Relaxed structures: TiIr2Ga

A uniaxial stress strained TiIr2Ga along [001]. Positive strain is tensile. The atoms and the rest of the lattice relaxed, so that the only stress is the imposed one.

TiIr2Ga (I4/mmm), relaxed in HSE12s:
{"group": "I4/mmm", "cell": {"a": 4.071, "c": 6.807}, "sites": [["Ga", "2b", 0, 0, 0.5], ["Ir", "4d", 0, 0.5, 0.25], ["Ti", "2a", 0, 0, 0]]}

TiIr2Ga (I4/mmm), -1% uniaxial strain along [001], relaxed in r2SCAN:
{"group": "I4/mmm", "cell": {"a": 4.092, "c": 6.814}, "sites": [["Ga", "2b", 0, 0, 0.5], ["Ir", "4d", 0, 0.5, 0.25], ["Ti", "2a", 0, 0, 0]]}

TiIr2Ga (I4/mmm), -1% uniaxial strain along [001], relaxed in PBEsol:
{"group": "I4/mmm", "cell": {"a": 4.064, "c": 6.823}, "sites": [["Ga", "2b", 0, 0, 0.5], ["Ir", "4d", 0, 0.5, 0.25], ["Ti", "2a", 0, 0, 0]]}

TiIr2Ga (I4/mmm), -1% uniaxial strain along [001], relaxed in HSE06:
{"group": "I4/mmm", "cell": {"a": 4.089, "c": 6.768}, "sites": [["Ga", "2b", 0, 0, 0.5], ["Ir", "4d", 0, 0.5, 0.25], ["Ti", "2a", 0, 0, 0]]}

TiIr2Ga (I4/mmm), -1% uniaxial strain along [001], relaxed in HSE12s:
{"group": "I4/mmm", "cell": {"a": 4.084, "c": 6.739}, "sites": [["Ga", "2b", 0, 0, 0.5], ["Ir", "4d", 0, 0.5, 0.25], ["Ti", "2a", 0, 0, 0]]}

TiIr2Ga (I4/mmm), -2% uniaxial strain along [001], relaxed in r2SCAN:
{"group": "I4/mmm", "cell": {"a": 4.105, "c": 6.745}, "sites": [["Ga", "2b", 0, 0, 0.5], ["Ir", "4d", 0, 0.5, 0.25], ["Ti", "2a", 0, 0, 0]]}

TiIr2Ga (I4/mmm), -2% uniaxial strain along [001], relaxed in PBEsol:
{"group": "I4/mmm", "cell": {"a": 4.078, "c": 6.755}, "sites": [["Ga", "2b", 0, 0, 0.5], ["Ir", "4d", 0, 0.5, 0.25], ["Ti", "2a", 0, 0, 0]]}

TiIr2Ga (I4/mmm), -2% uniaxial strain along [001], relaxed in HSE06:
{"group": "I4/mmm", "cell": {"a": 4.102, "c": 6.7}, "sites": [["Ga", "2b", 0, 0, 0.5], ["Ir", "4d", 0, 0.5, 0.25], ["Ti", "2a", 0, 0, 0]]}

TiIr2Ga (I4/mmm), -2% uniaxial strain along [001], relaxed in HSE12s:
{"group": "I4/mmm", "cell": {"a": 4.097, "c": 6.671}, "sites": [["Ga", "2b", 0, 0, 0.5], ["Ir", "4d", 0, 0.5, 0.25], ["Ti", "2a", 0, 0, 0]]}

TiIr2Ga (I4/mmm), -3% uniaxial strain along [001], relaxed in r2SCAN:
{"group": "I4/mmm", "cell": {"a": 4.119, "c": 6.676}, "sites": [["Ga", "2b", 0, 0, 0.5], ["Ir", "4d", 0, 0.5, 0.25], ["Ti", "2a", 0, 0, 0]]}

TiIr2Ga (I4/mmm), -3% uniaxial strain along [001], relaxed in PBEsol:
{"group": "I4/mmm", "cell": {"a": 4.092, "c": 6.686}, "sites": [["Ga", "2b", 0, 0, 0.5], ["Ir", "4d", 0, 0.5, 0.25], ["Ti", "2a", 0, 0, 0]]}

TiIr2Ga (I4/mmm), -3% uniaxial strain along [001], relaxed in HSE06:
{"group": "I4/mmm", "cell": {"a": 4.116, "c": 6.632}, "sites": [["Ga", "2b", 0, 0, 0.5], ["Ir", "4d", 0, 0.5, 0.25], ["Ti", "2a", 0, 0, 0]]}

TiIr2Ga (I4/mmm), -3% uniaxial strain along [001], relaxed in HSE12s:
{"group": "I4/mmm", "cell": {"a": 4.111, "c": 6.603}, "sites": [["Ga", "2b", 0, 0, 0.5], ["Ir", "4d", 0, 0.5, 0.25], ["Ti", "2a", 0, 0, 0]]}

TiIr2Ga (I4/mmm), -3% uniaxial strain along [001], other dimensions held, relaxed in r2SCAN:
{"group": "I4/mmm", "cell": {"a": 4.078, "c": 6.676}, "sites": [["Ga", "2b", 0, 0, 0.5], ["Ir", "4d", 0, 0.5, 0.25], ["Ti", "2a", 0, 0, 0]]}

TiIr2Ga (I4/mmm), -3% uniaxial strain along [001], other dimensions held, relaxed in PBEsol:
{"group": "I4/mmm", "cell": {"a": 4.05, "c": 6.686}, "sites": [["Ga", "2b", 0, 0, 0.5], ["Ir", "4d", 0, 0.5, 0.25], ["Ti", "2a", 0, 0, 0]]}

TiIr2Ga (I4/mmm), -3% uniaxial strain along [001], other dimensions held, relaxed in HSE06:
{"group": "I4/mmm", "cell": {"a": 4.076, "c": 6.632}, "sites": [["Ga", "2b", 0, 0, 0.5], ["Ir", "4d", 0, 0.5, 0.25], ["Ti", "2a", 0, 0, 0]]}

TiIr2Ga (I4/mmm), -3% uniaxial strain along [001], other dimensions held, relaxed in HSE12s:
{"group": "I4/mmm", "cell": {"a": 4.071, "c": 6.603}, "sites": [["Ga", "2b", 0, 0, 0.5], ["Ir", "4d", 0, 0.5, 0.25], ["Ti", "2a", 0, 0, 0]]}
